Relaxed structures: FeCo4Ge

The outermost plane of Co on both faces of a (100) film of FeCo4Ge was replaced by Ni, Ir or Pt. The film has 24 atoms in its cell. They relaxed, at the in-plane lattice that an earlier step gave it.

A (100) film of FeCo4Ge, about 15 Å thick (on the ordered crystal's own axes), spin-polarized, relaxed in PBEsol:
24
Lattice="3.4733 0 0 0 5.0338 0 0 0 26.7426" pbc="T T F"
Co 0 0.066 6.648
Co 0 2.66 6.67
Ge 1.737 1.365 7.705
Fe 1.737 3.89 7.697
Co 0 0.093 9.023
Co 0 2.655 9.064
Co 1.737 1.393 10.243
Co 1.737 3.873 10.228
Ge 0 0.135 11.522
Fe 0 2.649 11.519
Co 1.737 3.9 12.725
Co 1.737 1.421 12.78
Co 0 0.168 14.018
Co 0 2.648 13.963
Fe 1.737 1.42 15.224
Ge 1.737 3.933 15.22
Co 0 0.195 16.514
Co 0 2.675 16.499
Co 1.737 1.413 17.678
Co 1.737 3.975 17.719
Fe 0 0.178 19.045
Ge 0 2.703 19.038
Co 1.737 1.408 20.072
Co 1.737 4.002 20.094

A (100) film of FeCo4Ge, about 15 Å thick (on the ordered crystal's own axes), spin-polarized, relaxed in r2SCAN:
24
Lattice="3.4733 0 0 0 5.0338 0 0 0 26.7426" pbc="T T F"
Co 0 2.85 6.417
Co 0 0.254 6.465
Ge 1.737 1.514 7.511
Fe 1.737 4.032 7.573
Co 0 0.231 8.915
Co 0 2.769 8.913
Co 1.737 1.491 10.116
Co 1.737 3.978 10.158
Ge 0 0.202 11.443
Fe 0 2.712 11.464
Co 1.737 1.437 12.742
Co 1.737 3.933 12.746
Co 0 0.135 13.997
Co 0 2.631 14.001
Fe 1.737 1.356 15.278
Ge 1.737 3.867 15.3
Co 0 0.091 16.585
Co 0 2.577 16.626
Co 1.737 1.3 17.83
Co 1.737 3.837 17.828
Fe 0 0.036 19.169
Ge 0 2.554 19.232
Co 1.737 1.218 20.325
Co 1.737 3.814 20.277

A (100) film of FeCo4Ge, about 15 Å thick (on the ordered crystal's own axes), with Ni for the outermost Co, spin-polarized, relaxed in PBEsol:
24
Lattice="3.4733 0 0 0 5.0338 0 0 0 26.4498" pbc="T T F"
Ni 0 0.096 6.476
Ni 0 2.653 6.495
Ge 1.737 1.387 7.533
Fe 1.737 3.908 7.631
Co 0 0.114 8.871
Co 0 2.655 8.932
Co 1.737 1.402 10.101
Co 1.737 3.877 10.098
Ge 0 0.135 11.367
Fe 0 2.652 11.37
Co 1.737 1.422 12.632
Co 1.737 3.902 12.587
Co 0 2.646 13.818
Co 0 0.166 13.862
Fe 1.737 1.416 15.08
Ge 1.737 3.933 15.082
Co 0 2.666 16.349
Co 0 0.191 16.351
Co 1.737 1.413 17.518
Co 1.737 3.954 17.579
Fe 0 0.16 18.818
Ge 0 2.681 18.917
Ni 1.737 1.416 19.954
Ni 1.737 3.972 19.974

A (100) film of FeCo4Ge, about 15 Å thick (on the ordered crystal's own axes), with Ni for the outermost Co, spin-polarized, relaxed in r2SCAN:
24
Lattice="3.4733 0 0 0 5.0338 0 0 0 26.4498" pbc="T T F"
Ni 0 0.179 6.285
Ni 0 2.755 6.278
Ge 1.737 1.463 7.235
Fe 1.737 3.97 7.475
Co 0 0.202 8.752
Co 0 2.714 8.753
Co 1.737 1.492 9.933
Co 1.737 3.979 10.022
Ge 0 0.225 11.301
Fe 0 2.732 11.336
Co 1.737 1.44 12.588
Co 1.737 3.94 12.592
Co 0 0.128 13.858
Co 0 2.629 13.861
Fe 1.737 1.336 15.113
Ge 1.737 3.843 15.149
Co 0 0.089 16.428
Co 0 2.576 16.517
Co 1.737 1.354 17.697
Co 1.737 3.866 17.698
Fe 0 0.098 18.974
Ge 0 2.605 19.214
Ni 1.737 1.313 20.171
Ni 1.737 3.889 20.165

A (100) film of FeCo4Ge, about 15 Å thick (on the ordered crystal's own axes), with Ir for the outermost Co, spin-polarized, relaxed in PBEsol:
24
Lattice="3.4733 0 0 0 5.0338 0 0 0 26.4498" pbc="T T F"
Ir 0 0.083 6.299
Ir 0 2.619 6.303
Ge 1.737 1.365 7.624
Fe 1.737 3.882 7.621
Co 0 0.079 8.871
Co 0 2.645 8.927
Co 1.737 1.384 10.124
Co 1.737 3.862 10.093
Ge 0 0.124 11.363
Fe 0 2.645 11.363
Co 1.737 1.421 12.634
Co 1.737 3.899 12.59
Co 0 2.648 13.816
Co 0 0.169 13.86
Fe 1.737 1.423 15.086
Ge 1.737 3.944 15.086
Co 0 2.684 16.326
Co 0 0.206 16.356
Co 1.737 1.423 17.523
Co 1.737 3.99 17.579
Fe 0 0.186 18.828
Ge 0 2.704 18.826
Ir 1.737 1.449 20.147
Ir 1.737 3.985 20.151

A (100) film of FeCo4Ge, about 15 Å thick (on the ordered crystal's own axes), with Ir for the outermost Co, spin-polarized, relaxed in r2SCAN (doubtful):
24
Lattice="3.4733 0 0 0 5.0338 0 0 0 26.4498" pbc="T T F"
Ir 0 2.728 6.047
Ir 0 0.182 6.083
Ge 1.737 1.451 7.329
Fe 1.737 3.947 7.438
Co 0 0.186 8.749
Co 0 2.713 8.749
Co 1.737 1.473 9.966
Co 1.737 3.953 10.011
Ge 0 0.212 11.304
Fe 0 2.719 11.345
Co 1.737 1.432 12.595
Co 1.737 3.938 12.583
Co 0 0.13 13.866
Co 0 2.637 13.855
Fe 1.737 1.349 15.105
Ge 1.737 3.856 15.145
Co 0 0.116 16.439
Co 0 2.595 16.483
Co 1.737 1.355 17.701
Co 1.737 3.882 17.701
Fe 0 0.121 19.012
Ge 0 2.617 19.121
Ir 1.737 1.341 20.403
Ir 1.737 3.886 20.367

A (100) film of FeCo4Ge, about 15 Å thick (on the ordered crystal's own axes), with Pt for the outermost Co, spin-polarized, relaxed in PBEsol:
24
Lattice="3.4733 0 0 0 5.0338 0 0 0 26.4498" pbc="T T F"
Pt 0 0.092 6.238
Pt 0 2.624 6.237
Ge 1.737 1.38 7.597
Fe 1.737 3.888 7.683
Co 0 0.095 8.857
Co 0 2.64 8.938
Co 1.737 1.387 10.121
Co 1.737 3.869 10.103
Ge 0 0.131 11.358
Fe 0 2.648 11.362
Co 1.737 1.422 12.636
Co 1.737 3.902 12.592
Co 0 2.646 13.814
Co 0 0.166 13.858
Fe 1.737 1.42 15.088
Ge 1.737 3.937 15.092
Co 0 0.199 16.347
Co 0 2.681 16.329
Co 1.737 1.428 17.512
Co 1.737 3.973 17.592
Fe 0 0.18 18.767
Ge 0 2.689 18.853
Pt 1.737 1.444 20.212
Pt 1.737 3.976 20.212

A (100) film of FeCo4Ge, about 15 Å thick (on the ordered crystal's own axes), with Pt for the outermost Co, spin-polarized, relaxed in r2SCAN:
24
Lattice="3.4733 0 0 0 5.0338 0 0 0 26.4498" pbc="T T F"
Pt 0 0.188 6.044
Pt 0 2.73 5.986
Ge 1.737 1.466 7.308
Fe 1.737 3.95 7.505
Co 0 0.194 8.74
Co 0 2.707 8.738
Co 1.737 1.473 9.964
Co 1.737 3.955 9.991
Ge 0 0.21 11.3
Fe 0 2.715 11.342
Co 1.737 1.431 12.595
Co 1.737 3.935 12.584
Co 0 0.133 13.865
Co 0 2.638 13.854
Fe 1.737 1.353 15.108
Ge 1.737 3.858 15.15
Co 0 0.113 16.459
Co 0 2.595 16.486
Co 1.737 1.361 17.712
Co 1.737 3.874 17.71
Fe 0 0.118 18.945
Ge 0 2.603 19.142
Pt 1.737 3.88 20.406
Pt 1.737 1.338 20.464
